Trigonal LiAlNBr from first principles

LiAlNBr was built from AgAlNCl (R3m; itself made from ZnO by substitution) by replacing Ag by Cu, then replacing Cl by Br, then replacing Cu by Li.

How was it computed?
Structure relaxed by PBE+D3(BJ) in the program VASP. Also run on that structure: r2SCAN+rVV10 (VASP).

Computing times, on virtual CPUs of a shared server
Method | k-points | One run
PBE+D3(BJ) (VASP) | 13×13×13 | 2.1 min on 1 CPU
r2SCAN+rVV10 (VASP) | 13×13×13 | 14 min on 2 CPUs
One run is the wall time to compute the 4-atom cell from scratch, at fixed geometry with those k-points, plus any analysis of its bands, orbitals and charges, which differs between methods.

A machine-learned potential finds that this structure, once disturbed, distorts and gains at least 835 meV per atom. The formation energy's elemental references include the Br2 molecule.

Where are the atoms?
data_LiAlNBr
_symmetry_space_group_name_H-M 'R3m'
_symmetry_Int_Tables_number 160
_cell_length_a 3.554
_cell_length_b 3.554
_cell_length_c 19.225
_cell_angle_alpha 90
_cell_angle_beta 90
_cell_angle_gamma 120
loop_
_atom_site_label
_atom_site_fract_x
_atom_site_fract_y
_atom_site_fract_z
N1 0 0 0.6244
Al1 0 0 0.5357
Br1 0 0 0.1174
Li1 0 0 0.9725

Li has 1 Br at 2.79 and 3 N at 2.07 Å; Al has 3 Br at 2.62 and 1 N at 1.71 Å.

What does the calculation predict?
Property | Method and value
Band gap (eV) | PBE+D3(BJ) gives 0.00, r2SCAN+rVV10 gives 0.30
Formation energy (eV/atom) | PBE+D3(BJ) gives −0.311
Volume per atom (Å³) | PBE+D3(BJ) gives 17.52

It has no band gap in PBE+D3(BJ).